ScTaGe2Te2 (P4mm)

The starting structure is that of ZrSiS (P4/nmm), with S replaced by Te and Si replaced by Ge and Zr replaced by equal parts of Sc and Ta in one ordered arrangement.

How was it computed?
PBEsol: plane-wave DFT (VASP), gave the structure
PET-OMat-S: machine-learned potential, relaxed for itself

Computing times, on virtual CPUs of a shared server
Method | k-points | One run
PBEsol (VASP) | 10×10×4 | 2.5 min on 1 CPU
r2SCAN (VASP) | 10×10×4 | 3.2 min on 2 CPUs
PET-OMat-S | n/a | under 1 s on 1 CPU
One run is the wall time to compute the 6-atom cell from scratch, at fixed geometry with those k-points, plus any analysis of its bands, orbitals and charges, which differs between methods.

The density of states is a broadened average over interpolated bands, and can be 20% or more from the value at the Fermi level itself.

Where are the atoms?
The crystal is tetragonal (P4mm). Its primitive cell in fractional coordinates:
a, b, c = 3.811, 3.811, 8.346 Å; α, β, γ = 90°, 90°, 90°
Sc 0 0 0.749
Ge 0 0.5 0.0057
Ge 0.5 0 0.0057
Te 0.5 0.5 0.617
Te 0 0 0.3757
Ta 0.5 0.5 0.247

What is known of its stability?
At 0 K, PET-OMat-S finds no imaginary vibration in a supercell of 24 atoms.

What does the calculation predict?
Property | PBEsol | PET-OMat-S
Formation energy (eV/atom) | −0.576 | −0.522
Volume per atom (Å³) | 20.21 | 21.08
Bulk modulus (GPa) | n/a | 84
Density of states at E_F (states/eV per atom) | 0.27 | n/a

It has no band gap in PBEsol, and the states at the Fermi level are mainly Ta d and Sc d.